Hexagonal Zr3Ti2NiSb3 from first principles

The starting structure is that of Zr5RuSb3 (P63/mcm), with Ru replaced by Ni, and the Zr on one of its sites replaced by Ti.

Method
VASP relaxed the atoms and the lattice in PBE, with PBE PAW potentials (Ti_pv, Ni_pv, Zr_sv, Sb), a 520 eV cutoff, Gaussian smearing of 0.1 eV and 4×4×5 k-points along the computed cell's own vectors. The spins are collinear and spin–orbit coupling is left out, so no moment has an orbital part. An atom's moment is the part within a sphere round it, so the atoms' moments needn't add up to the cell's.

Computing times, on virtual CPUs of a shared Intel Xeon server
Method | k-points | Work | Runs | Total CPU time
PBE (VASP) | 4×4×5 | 1 cell of 18 atoms, relaxed | 3 | 76 min
A total includes any relaxation, mostly from another method's geometry, and further runs for band edges, spin states, other properties or references, whose cells and meshes can differ.

The PBE formation energy is against the pure elements, each relaxed by the same method, and has no fitted corrections. In a test on known compounds, such values lay typically 0.05 eV per atom from measured enthalpies, and over 0.18 in one case of ten. It doesn't show whether the crystal is stable against other compounds.

Structure
The crystal is hexagonal, P63/mcm (No. 193), with a = 8.480 Å, c = 5.655 Å. These and the sites are of the conventional cell, and the computed one has 18 atoms.

Element | Site | Position | Spin moment in PBE (μB)
Ti | 4d | 1/3, 2/3, 0 | 0.00
Ni | 2b | 0, 0, 0 | 0.00
Zr | 6g | 0, 0.2581, 1/4 | 0.00
Sb | 6g | 0, 0.6074, 1/4 | 0.00

Results
Property | Method and value
Net spin moment of the 18-atom cell | PBE gives 0.00 μB
Formation energy | PBE gives −0.651 eV/atom
Volume | PBE gives 19.57 Å³ per atom

In PBE the state given has no atom with a moment of 0.1 μB or more, and no gap or one of under 0.1 eV. Its spins started with sizes of 1.5 μB on Ni. The crystal was first relaxed from a start with parallel spins, and one other pattern of signs was then tried at that geometry. That ended with much the same moments as the first. An order that wasn't tried may lie lower. The relaxation kept the symmetry of the atoms and their starting spins. Any distortions of under 0.02 Å were then averaged out.